Relaxed structures: Cu2PSe4

In Cu2PSe4, every Cu atom was replaced by Zn, Ag or Au. Each began in the structure of Cu2PSe4, and the atoms and the lattice relaxed within its symmetry.

Cu2PSe4 (I-42m), relaxed in r2SCAN+rVV10+SOC:
{"group": "I-42m", "cell": {"a": 5.583, "c": 9.852}, "sites": [["Cu", "4d", 0, 0.5, 0.25], ["P", "2a", 0, 0, 0], ["Se", "8i", 0.243, 0.243, 0.8824]]}

Zn2PSe4 (I-42m), unstable to distortion according to a learned potential, relaxed in PBEsol:
{"group": "I-42m", "cell": {"a": 5.518, "c": 10.468}, "sites": [["P", "2a", 0, 0, 0], ["Se", "8i", 0.2336, 0.2336, 0.3897], ["Zn", "4d", 0, 0.5, 0.25]]}

Zn2PSe4 (I-42m), unstable to distortion according to a learned potential, relaxed in r2SCAN+rVV10+SOC:
{"group": "I-42m", "cell": {"a": 5.576, "c": 10.467}, "sites": [["P", "2a", 0, 0, 0], ["Se", "8i", 0.2379, 0.2379, 0.3881], ["Zn", "4d", 0, 0.5, 0.25]]}

Ag2PSe4 (I-42m), relaxed in PBEsol (doubtful: it relaxed to a cell whose proportions differ from the given one's by over 8%):
{"group": "I-42m", "cell": {"a": 6.394, "c": 9.033}, "sites": [["Ag", "4d", 0, 0.5, 0.25], ["P", "2a", 0, 0, 0], ["Se", "8i", 0.2145, 0.2145, 0.8814]]}

Ag2PSe4 (I-42m), relaxed in r2SCAN+rVV10+SOC:
{"group": "I-42m", "cell": {"a": 6.741, "c": 8.131}, "sites": [["Ag", "4d", 0, 0.5, 0.25], ["P", "2a", 0, 0, 0], ["Se", "8i", 0.2026, 0.2026, 0.8682]]}

Au2PSe4 (I-42m), relaxed in PBEsol:
{"group": "I-42m", "cell": {"a": 5.639, "c": 10.689}, "sites": [["Au", "4d", 0, 0.5, 0.25], ["P", "2a", 0, 0, 0], ["Se", "8i", 0.2467, 0.2467, 0.8977]]}

Au2PSe4 (I-42m), relaxed in r2SCAN+rVV10+SOC:
{"group": "I-42m", "cell": {"a": 5.635, "c": 10.774}, "sites": [["Au", "4d", 0, 0.5, 0.25], ["P", "2a", 0, 0, 0], ["Se", "8i", 0.2451, 0.2451, 0.8975]]}

Au2PSe4 (I-42m), held on the lattice of Cu2PSe4, relaxed in r2SCAN:
{"group": "I-42m", "cell": {"a": 5.67, "c": 9.803}, "sites": [["Au", "4d", 0, 0.5, 0.25], ["P", "2a", 0, 0, 0], ["Se", "8i", 0.2495, 0.2495, 0.4035]]}

Au2PSe4 (I-42m), held on the lattice of Cu2PSe4, relaxed in PBEsol:
{"group": "I-42m", "cell": {"a": 5.539, "c": 9.843}, "sites": [["Au", "4d", 0, 0.5, 0.25], ["P", "2a", 0, 0, 0], ["Se", "8i", 0.239, 0.239, 0.4063]]}

Au2PSe4 (I-42m), held on the lattice of Cu2PSe4, relaxed in r2SCAN+rVV10+SOC:
{"group": "I-42m", "cell": {"a": 5.583, "c": 9.852}, "sites": [["Au", "4d", 0, 0.5, 0.25], ["P", "2a", 0, 0, 0], ["Se", "8i", 0.2448, 0.2448, 0.4041]]}
